Relaxed structures: AgCuAl3

Films of AgCuAl3 with (11-20) faces were cut to different thicknesses. Each has the bulk's composition, and bare surfaces. Indices refer to the conventional cell of the ordered crystal (P3m1). The in-plane lattice was held at the bulk's, and all atoms relaxed.

AgCuAl3 (P3m1), relaxed in PBE (Quantum ESPRESSO):
{"group": "P3m1", "cell": {"a": 4.256, "c": 5.272}, "sites": [["Ag", "1c", "2/3", "1/3", 0.8272], ["Al", "1a", 0, 0, 0.6311], ["Al", "1b", "1/3", "2/3", 0.0419], ["Al", "1c", "2/3", "1/3", 0.3399], ["Cu", "1a", 0, 0, 0.1599]]}

The (11-20) surface of AgCuAl3 (P3m1), 4.3 Å film, relaxed in PBE (Quantum ESPRESSO):
10
Lattice="5.2737 0 0 0 7.3724 0 0 0 15.1307" pbc="T T F"
Ag 0.814 1.22 6.293
Al 5.199 3.756 6.388
Al 1.86 6.128 6.616
Cu 4.498 6.181 6.557
Al 3.451 1.147 6.676
Al 1.86 2.442 8.514
Al 3.451 4.833 8.455
Cu 4.498 2.494 8.573
Al 5.199 0.07 8.743
Ag 0.814 4.906 8.838

The (11-20) surface of AgCuAl3 (P3m1), 6.4 Å film, relaxed in PBE (Quantum ESPRESSO):
15
Lattice="5.2737 0 0 0 7.3724 0 0 0 17.2614" pbc="T T F"
Al 4.894 3.709 6.263
Ag 0.862 1.246 6.399
Al 3.494 1.198 6.542
Al 1.961 6.144 6.499
Cu 4.537 6.146 6.536
Al 5.073 0.03 8.631
Al 2.003 2.413 8.631
Cu 4.543 2.531 8.631
Ag 0.869 4.837 8.631
Al 3.478 4.912 8.631
Al 3.494 1.198 10.719
Cu 4.537 6.146 10.726
Al 1.961 6.144 10.763
Ag 0.862 1.246 10.863
Al 4.894 3.709 10.998

The (11-20) surface of AgCuAl3 (P3m1), 8.5 Å film, relaxed in PBE (Quantum ESPRESSO):
20
Lattice="5.2737 0 0 0 7.3724 0 0 0 19.3921" pbc="T T F"
Ag 0.869 1.238 6.315
Al 4.992 3.709 6.308
Al 3.503 1.184 6.495
Al 1.914 6.112 6.454
Cu 4.504 6.131 6.5
Al 1.981 2.421 8.51
Al 5.008 0.037 8.555
Al 3.478 4.932 8.595
Cu 4.5 2.52 8.659
Ag 0.892 4.892 8.699
Ag 0.892 1.206 10.693
Cu 4.5 6.206 10.734
Al 3.478 1.246 10.797
Al 5.008 3.723 10.837
Al 1.981 6.107 10.882
Al 1.914 2.426 12.938
Cu 4.504 2.445 12.892
Al 3.503 4.87 12.897
Al 4.992 0.023 13.084
Ag 0.869 4.924 13.077
